Computed properties of LiFeTe2 (R3m)

LiFeTe2 was derived from CuFeTe2 (R3m; itself made from PtTe by substitution) by replacing Cu by Li.

How was it computed?
The geometry is from rev-vdW-DF2 (VASP, 520 eV cutoff) under symmetry constraints.

Computing times, on virtual CPUs of a shared server
Method | k-points | One run
rev-vdW-DF2 (VASP) | 11×11×11 | 3.2 min on 2 CPUs
One run is the wall time to compute the 4-atom cell from scratch, at fixed geometry with those k-points, plus any analysis of its bands, orbitals and charges, which differs between methods.

A machine-learned potential finds that this structure, once disturbed, distorts and gains at least 145 meV per atom. The density of states is a broadened average over interpolated bands, and can be 20% or more from the value at the Fermi level itself. The Fermi velocity is from interpolated bands, which at times puts it 10 to 20% too low. Bulk LiFeTe2 was computed with parallel spins. At its relaxed geometry under rev-vdW-DF2, one antiparallel start ends within 15 meV per magnetic atom, so the true order is left open.

Where are the atoms?
The crystal is trigonal (R3m). Its primitive cell in fractional coordinates:
a, b, c = 4.041, 4.041, 6.451 Å; α, β, γ = 108.25°, 108.25°, 60°
Fe 0.3492 0.3492 0.0475
Li 0.6456 0.6456 0.9369
Te 0.0925 0.0925 0.2776
Te 0.9126 0.9126 0.7379

What does the calculation predict?
Formation energy (eV/atom): rev-vdW-DF2 gives −0.014
Spin moment per atom (μB): rev-vdW-DF2 gives 0.60
Volume per atom (Å³): rev-vdW-DF2 gives 21.26
Density of states at E_F (states/eV per atom): rev-vdW-DF2 gives 0.92
Mean Fermi velocity (10⁵ m/s): rev-vdW-DF2 gives 2.3

It has no band gap in rev-vdW-DF2, and the states at the Fermi level are mainly Fe d.